Relaxed structures: Co4PtNi4

In Co4PtNi4, every Ni atom was replaced by Fe, Cu, Ge or Pd. Each began in the structure of Co4PtNi4, and the atoms and the lattice relaxed within its symmetry.

Co4PtNi4 (I4/mmm), spin-polarized, relaxed in PBEsol (VASP):
{"group": "I4/mmm", "cell": {"a": 7.478, "c": 3.525}, "sites": [["Co", "8i", 0, 0.3412, 0], ["Ni", "8h", 0.172, 0.172, 0.5], ["Pt", "2a", 0, 0, 0]]}

Co4PtPd4 (I4/mmm), held on the lattice of Co4PtNi4, spin-polarized, relaxed in PBEsol (VASP):
{"group": "I4/mmm", "cell": {"a": 7.478, "c": 3.525}, "sites": [["Co", "8i", 0, 0.3484, 0], ["Pd", "8h", 0.1707, 0.1707, 0.5], ["Pt", "2a", 0, 0, 0]]}
